Relaxed structures: K2SnHfSe4

Shear strain was applied to K2SnHfSe4 between [100] and [010]. The strain is the decrease of the right angle between them, in hundredths of a radian. Indices refer to the conventional cell of the ordered crystal (P2/m). On the hexagonal axes of the simpler crystal in which Sn and Hf aren't told apart, [010] is of the type <11-20> and [100] is of the type <10-10>. Only the atoms relaxed in the strained cells.

K2SnHfSe4 (P2/m), relaxed in LDA (VASP):
{"group": "P2/m", "cell": {"a": 7.231, "b": 3.98, "c": 7.618, "beta": 106.59}, "sites": [["Hf", "1f", 0, 0.5, 0.5], ["K", "1a", 0, 0, 0], ["K", "1e", 0.5, 0.5, 0], ["Se", "2m", 0.2137, 0, 0.6987], ["Se", "2n", 0.237, 0.5, 0.2941], ["Sn", "1g", 0.5, 0, 0.5]]}

K2SnHfSe4 (P2/m), relaxed in SOGGA (VASP):
{"group": "P2/m", "cell": {"a": 7.276, "b": 4.001, "c": 7.735, "beta": 106.37}, "sites": [["Hf", "1f", 0, 0.5, 0.5], ["K", "1a", 0, 0, 0], ["K", "1e", 0.5, 0.5, 0], ["Se", "2m", 0.2124, 0, 0.6958], ["Se", "2n", 0.2376, 0.5, 0.2971], ["Sn", "1g", 0.5, 0, 0.5]]}

K2SnHfSe4 (P2/m), relaxed in r2SCAN+SOC (our DFT code):
{"group": "P2/m", "cell": {"a": 7.377, "b": 4.081, "c": 7.82, "beta": 106.62}, "sites": [["Hf", "1f", 0, 0.5, 0.5], ["K", "1a", 0, 0, 0], ["K", "1e", 0.5, 0.5, 0], ["Se", "2m", 0.2107, 0, 0.6962], ["Se", "2n", 0.2354, 0.5, 0.2972], ["Sn", "1g", 0.5, 0, 0.5]]}

K2SnHfSe4 (P2/m), relaxed in HISS+SOC (our DFT code):
{"group": "P2/m", "cell": {"a": 7.36, "b": 4.074, "c": 7.845, "beta": 106.59}, "sites": [["Hf", "1f", 0, 0.5, 0.5], ["K", "1a", 0, 0, 0], ["K", "1e", 0.5, 0.5, 0], ["Se", "2m", 0.2098, 0, 0.695], ["Se", "2n", 0.2349, 0.5, 0.2985], ["Sn", "1g", 0.5, 0, 0.5]]}

K2SnHfSe4 (P2/m), +1.12% shear strain between [100] and [010], relaxed in r2SCAN (our DFT code):
{"group": "P-1", "cell": {"a": 4.082, "b": 7.378, "c": 7.82, "alpha": 73.37, "beta": 89.82, "gamma": 89.36}, "sites": [["Hf", "1f", 0.5, 0, 0.5], ["K", "1a", 0, 0, 0], ["K", "1e", 0.5, 0.5, 0], ["Se", "2i", 0.0017, 0.7892, 0.6963], ["Se", "2i", 0.4999, 0.7645, 0.2971], ["Sn", "1g", 0, 0.5, 0.5]]}

K2SnHfSe4 (P2/m), +1.12% shear strain between [100] and [010], relaxed in PBEsol (our DFT code):
{"group": "P-1", "cell": {"a": 4.028, "b": 7.305, "c": 7.747, "alpha": 73.48, "beta": 89.82, "gamma": 89.36}, "sites": [["Hf", "1f", 0.5, 0, 0.5], ["K", "1a", 0, 0, 0], ["K", "1e", 0.5, 0.5, 0], ["Se", "2i", 0.0018, 0.7878, 0.6965], ["Se", "2i", 0.4996, 0.7632, 0.2965], ["Sn", "1g", 0, 0.5, 0.5]]}

K2SnHfSe4 (P2/m), +1.12% shear strain between [100] and [010], relaxed in SOGGA (VASP):
{"group": "P-1", "cell": {"a": 4.001, "b": 7.276, "c": 7.735, "alpha": 73.63, "beta": 89.82, "gamma": 89.36}, "sites": [["Hf", "1f", 0.5, 0, 0.5], ["K", "1a", 0, 0, 0], ["K", "1e", 0.5, 0.5, 0], ["Se", "2i", 0.0019, 0.7876, 0.6958], ["Se", "2i", 0.4995, 0.7624, 0.297], ["Sn", "1g", 0, 0.5, 0.5]]}

K2SnHfSe4 (P2/m), +1.12% shear strain between [100] and [010], relaxed in r2SCAN+SOC (our DFT code):
{"group": "P-1", "cell": {"a": 4.081, "b": 7.378, "c": 7.82, "alpha": 73.38, "beta": 89.82, "gamma": 89.36}, "sites": [["Hf", "1f", 0.5, 0, 0.5], ["K", "1a", 0, 0, 0], ["K", "1e", 0.5, 0.5, 0], ["Se", "2i", 0.0017, 0.7893, 0.6962], ["Se", "2i", 0.4999, 0.7646, 0.2971], ["Sn", "1g", 0, 0.5, 0.5]]}

K2SnHfSe4 (P2/m), +1.12% shear strain between [100] and [010], relaxed in HISS+SOC (our DFT code):
{"group": "P-1", "cell": {"a": 4.074, "b": 7.36, "c": 7.845, "alpha": 73.41, "beta": 89.82, "gamma": 89.36}, "sites": [["Hf", "1f", 0.5, 0, 0.5], ["K", "1a", 0, 0, 0], ["K", "1e", 0.5, 0.5, 0], ["Se", "2i", 0.0018, 0.7902, 0.695], ["Se", "2i", 0.4999, 0.7651, 0.2985], ["Sn", "1g", 0, 0.5, 0.5]]}

K2SnHfSe4 (P2/m), +2.25% shear strain between [100] and [010], relaxed in r2SCAN (our DFT code):
{"group": "P-1", "cell": {"a": 4.083, "b": 7.378, "c": 7.821, "alpha": 73.37, "beta": 89.63, "gamma": 88.71}, "sites": [["Hf", "1f", 0.5, 0, 0.5], ["K", "1a", 0, 0, 0], ["K", "1e", 0.5, 0.5, 0], ["Se", "2i", 0.0035, 0.7892, 0.6962], ["Se", "2i", 0.4999, 0.7646, 0.297], ["Sn", "1g", 0, 0.5, 0.5]]}

K2SnHfSe4 (P2/m), +2.25% shear strain between [100] and [010], relaxed in PBEsol (our DFT code):
{"group": "P-1", "cell": {"a": 4.028, "b": 7.305, "c": 7.747, "alpha": 73.47, "beta": 89.63, "gamma": 88.71}, "sites": [["Hf", "1f", 0.5, 0, 0.5], ["K", "1a", 0, 0, 0], ["K", "1e", 0.5, 0.5, 0], ["Se", "2i", 0.0037, 0.7878, 0.6965], ["Se", "2i", 0.4992, 0.7633, 0.2964], ["Sn", "1g", 0, 0.5, 0.5]]}

K2SnHfSe4 (P2/m), +2.25% shear strain between [100] and [010], relaxed in SOGGA (VASP):
{"group": "P-1", "cell": {"a": 4.001, "b": 7.276, "c": 7.735, "alpha": 73.63, "beta": 89.64, "gamma": 88.71}, "sites": [["Hf", "1f", 0.5, 0, 0.5], ["K", "1a", 0, 0, 0], ["K", "1e", 0.5, 0.5, 0], ["Se", "2i", 0.0038, 0.7876, 0.6958], ["Se", "2i", 0.4989, 0.7624, 0.297], ["Sn", "1g", 0, 0.5, 0.5]]}

K2SnHfSe4 (P2/m), +2.25% shear strain between [100] and [010], relaxed in r2SCAN+SOC (our DFT code):
{"group": "P-1", "cell": {"a": 4.081, "b": 7.378, "c": 7.82, "alpha": 73.37, "beta": 89.63, "gamma": 88.71}, "sites": [["Hf", "1f", 0.5, 0, 0.5], ["K", "1a", 0, 0, 0], ["K", "1e", 0.5, 0.5, 0], ["Se", "2i", 0.0035, 0.7893, 0.6962], ["Se", "2i", 0.4999, 0.7647, 0.2971], ["Sn", "1g", 0, 0.5, 0.5]]}

K2SnHfSe4 (P2/m), +2.25% shear strain between [100] and [010], relaxed in HISS+SOC (our DFT code):
{"group": "P-1", "cell": {"a": 4.075, "b": 7.36, "c": 7.845, "alpha": 73.41, "beta": 89.63, "gamma": 88.71}, "sites": [["Hf", "1f", 0.5, 0, 0.5], ["K", "1a", 0, 0, 0], ["K", "1e", 0.5, 0.5, 0], ["Se", "2i", 0.0036, 0.7902, 0.6949], ["Se", "2i", 0.4997, 0.7651, 0.2984], ["Sn", "1g", 0, 0.5, 0.5]]}

K2SnHfSe4 (P2/m), +3.38% shear strain between [100] and [010], relaxed in r2SCAN (our DFT code):
{"group": "P-1", "cell": {"a": 4.083, "b": 7.379, "c": 7.821, "alpha": 73.37, "beta": 89.45, "gamma": 88.06}, "sites": [["Hf", "1f", 0.5, 0, 0.5], ["K", "1a", 0, 0, 0], ["K", "1e", 0.5, 0.5, 0], ["Se", "2i", 0.0052, 0.7891, 0.6962], ["Se", "2i", 0.4998, 0.7647, 0.2969], ["Sn", "1g", 0, 0.5, 0.5]]}

K2SnHfSe4 (P2/m), +3.38% shear strain between [100] and [010], relaxed in PBEsol (our DFT code):
{"group": "P-1", "cell": {"a": 4.029, "b": 7.305, "c": 7.747, "alpha": 73.47, "beta": 89.45, "gamma": 88.06}, "sites": [["Hf", "1f", 0.5, 0, 0.5], ["K", "1a", 0, 0, 0], ["K", "1e", 0.5, 0.5, 0], ["Se", "2i", 0.0055, 0.7877, 0.6964], ["Se", "2i", 0.4988, 0.7634, 0.2963], ["Sn", "1g", 0, 0.5, 0.5]]}

K2SnHfSe4 (P2/m), +3.38% shear strain between [100] and [010], relaxed in LDA (VASP):
{"group": "P-1", "cell": {"a": 3.981, "b": 7.231, "c": 7.618, "alpha": 73.41, "beta": 89.45, "gamma": 88.06}, "sites": [["Hf", "1f", 0.5, 0, 0.5], ["K", "1a", 0, 0, 0], ["K", "1e", 0.5, 0.5, 0], ["Se", "2i", 0.0055, 0.7862, 0.6986], ["Se", "2i", 0.4987, 0.7632, 0.2939], ["Sn", "1g", 0, 0.5, 0.5]]}

K2SnHfSe4 (P2/m), +3.38% shear strain between [100] and [010], relaxed in SOGGA (VASP):
{"group": "P-1", "cell": {"a": 4.002, "b": 7.277, "c": 7.735, "alpha": 73.63, "beta": 89.45, "gamma": 88.06}, "sites": [["Hf", "1f", 0.5, 0, 0.5], ["K", "1a", 0, 0, 0], ["K", "1e", 0.5, 0.5, 0], ["Se", "2i", 0.0057, 0.7875, 0.6958], ["Se", "2i", 0.4984, 0.7625, 0.2969], ["Sn", "1g", 0, 0.5, 0.5]]}

K2SnHfSe4 (P2/m), +3.38% shear strain between [100] and [010], relaxed in r2SCAN+SOC (our DFT code):
{"group": "P-1", "cell": {"a": 4.082, "b": 7.379, "c": 7.82, "alpha": 73.37, "beta": 89.45, "gamma": 88.06}, "sites": [["Hf", "1f", 0.5, 0, 0.5], ["K", "1a", 0, 0, 0], ["K", "1e", 0.5, 0.5, 0], ["Se", "2i", 0.0052, 0.7892, 0.6961], ["Se", "2i", 0.4998, 0.7648, 0.297], ["Sn", "1g", 0, 0.5, 0.5]]}

K2SnHfSe4 (P2/m), +3.38% shear strain between [100] and [010], relaxed in HISS+SOC (our DFT code):
{"group": "P-1", "cell": {"a": 4.075, "b": 7.361, "c": 7.845, "alpha": 73.41, "beta": 89.45, "gamma": 88.06}, "sites": [["Hf", "1f", 0.5, 0, 0.5], ["K", "1a", 0, 0, 0], ["K", "1e", 0.5, 0.5, 0], ["Se", "2i", 0.0054, 0.7901, 0.6949], ["Se", "2i", 0.4996, 0.7653, 0.2983], ["Sn", "1g", 0, 0.5, 0.5]]}
